Trigonal Hf2TaSe2Te4 from first principles

This crystal was modelled from Hf2NbSe2Te4 (P3m1; itself made from HfTe2 by substitution) by replacing Nb by Ta.

Our DFT code relaxed the cell in r2SCAN+rVV10, with our DFT code's soft PAW datasets, plane waves to 500 eV, Gaussian smearing of 0.1 eV. A copy was also relaxed with rVV10 (our DFT code).

Computing times, on virtual CPUs of a shared AMD EPYC server
Method | k-points | One run
r2SCAN+rVV10 (our DFT code) | 9×9×2 | 78 s on 1 CPU
rVV10 (our DFT code) | 9×9×2 | 60 s on 1 CPU
v2-sregTM (VASP) | 9×9×2 | not given
r2SCAN (VASP) | 9×9×2 | not given
HSE06 (our DFT code) | 9×9×2 | 76 s on 8 CPUs
One run is the wall time to compute the 9-atom cell from scratch, at fixed geometry with those k-points, plus any analysis of its bands, orbitals and charges, which differs between methods.

The density of states is a broadened average over interpolated bands, and can be 20% or more from the value at the Fermi level itself.

Property | r2SCAN+rVV10 | rVV10
Formation energy (eV/atom) | −0.949 | −0.741
Volume per atom (Å³) | 27.58 | 28.22
Bulk modulus (GPa) | n/a | 34
Density of states at E_F (states/eV per atom) | 0.37 | 0.42
Shear modulus (GPa) | n/a | 22
Highest phonon at Γ (cm⁻¹) | 222 | 208

It has no band gap in r2SCAN+rVV10, and the states at the Fermi level are mainly Ta d, Hf d and Te p. It has none in HSE06 either.

At 0 K, r2SCAN+rVV10 finds no imaginary vibration at the zone centre.

data_Hf2TaSe2Te4
_symmetry_space_group_name_H-M 'P3m1'
_symmetry_Int_Tables_number 156
_cell_length_a 3.795
_cell_length_b 3.795
_cell_length_c 19.902
_cell_angle_alpha 90
_cell_angle_beta 90
_cell_angle_gamma 120
loop_
_atom_site_label
_atom_site_fract_x
_atom_site_fract_y
_atom_site_fract_z
Se1 0.6667 0.3333 0.2571
Se2 0.3333 0.6667 0.4122
Ta1 0 0 0.6605
Te1 0.3333 0.6667 0.0966
Te2 0.6667 0.3333 0.5721
Te3 0.3333 0.6667 0.7487
Te4 0.6667 0.3333 0.9132
Hf1 0 0 0.005
Hf2 0 0 0.3345